Relaxed structures: HfZr2NbN4

In HfZr2NbN4, every Nb atom was replaced by Ti, V or Mo. Each began in the structure of HfZr2NbN4, and the atoms and the lattice relaxed within its symmetry.

HfZr2NbN4 (Pmmm), relaxed in GAM (VASP):
{"group": "Pmmm", "cell": {"a": 3.223, "b": 4.535, "c": 6.467}, "sites": [["Hf", "1a", 0, 0, 0], ["N", "1e", 0, 0.5, 0], ["N", "1g", 0, 0.5, 0.5], ["N", "2s", 0.5, 0, 0.2362], ["Nb", "1c", 0, 0, 0.5], ["Zr", "2t", 0.5, 0.5, 0.2602]]}

HfZr2TiN4 (Pmmm), relaxed in GAM (VASP):
{"group": "Pmmm", "cell": {"a": 3.205, "b": 4.523, "c": 6.396}, "sites": [["Hf", "1a", 0, 0, 0], ["N", "1e", 0, 0.5, 0], ["N", "1g", 0, 0.5, 0.5], ["N", "2s", 0.5, 0, 0.2496], ["Ti", "1c", 0, 0, 0.5], ["Zr", "2t", 0.5, 0.5, 0.2577]]}

HfZr2VN4 (Pmmm), spin-polarized, relaxed in GAM (VASP):
{"group": "Pmmm", "cell": {"a": 3.22, "b": 4.528, "c": 6.359}, "sites": [["Hf", "1a", 0, 0, 0], ["N", "1e", 0, 0.5, 0], ["N", "1g", 0, 0.5, 0.5], ["N", "2s", 0.5, 0, 0.2495], ["V", "1c", 0, 0, 0.5], ["Zr", "2t", 0.5, 0.5, 0.2576]]}

HfZr2MoN4 (Pmmm), unstable to distortion according to a learned potential, relaxed in GAM (VASP):
{"group": "Pmmm", "cell": {"a": 3.201, "b": 4.546, "c": 6.436}, "sites": [["Hf", "1a", 0, 0, 0], ["Mo", "1c", 0, 0, 0.5], ["N", "1e", 0, 0.5, 0], ["N", "1g", 0, 0.5, 0.5], ["N", "2s", 0.5, 0, 0.2345], ["Zr", "2t", 0.5, 0.5, 0.2642]]}

HfZr2VN4 (Pmmm), held on the lattice of HfZr2NbN4, spin-polarized, relaxed in r2SCAN (VASP):
{"group": "Pmmm", "cell": {"a": 3.204, "b": 4.516, "c": 6.42}, "sites": [["Hf", "1a", 0, 0, 0], ["N", "1e", 0, 0.5, 0], ["N", "1g", 0, 0.5, 0.5], ["N", "2s", 0.5, 0, 0.246], ["V", "1c", 0, 0, 0.5], ["Zr", "2t", 0.5, 0.5, 0.2588]]}

HfZr2VN4 (Pmmm), held on the lattice of HfZr2NbN4, spin-polarized, relaxed in PBEsol (VASP):
{"group": "Pmmm", "cell": {"a": 3.181, "b": 4.484, "c": 6.369}, "sites": [["Hf", "1a", 0, 0, 0], ["N", "1e", 0, 0.5, 0], ["N", "1g", 0, 0.5, 0.5], ["N", "2s", 0.5, 0, 0.2514], ["V", "1c", 0, 0, 0.5], ["Zr", "2t", 0.5, 0.5, 0.2596]]}

HfZr2VN4 (Pmmm), held on the lattice of HfZr2NbN4, spin-polarized, relaxed in GAM (VASP):
{"group": "Pmmm", "cell": {"a": 3.223, "b": 4.535, "c": 6.468}, "sites": [["Hf", "1a", 0, 0, 0], ["N", "1e", 0, 0.5, 0], ["N", "1g", 0, 0.5, 0.5], ["N", "2s", 0.5, 0, 0.2473], ["V", "1c", 0, 0, 0.5], ["Zr", "2t", 0.5, 0.5, 0.2586]]}
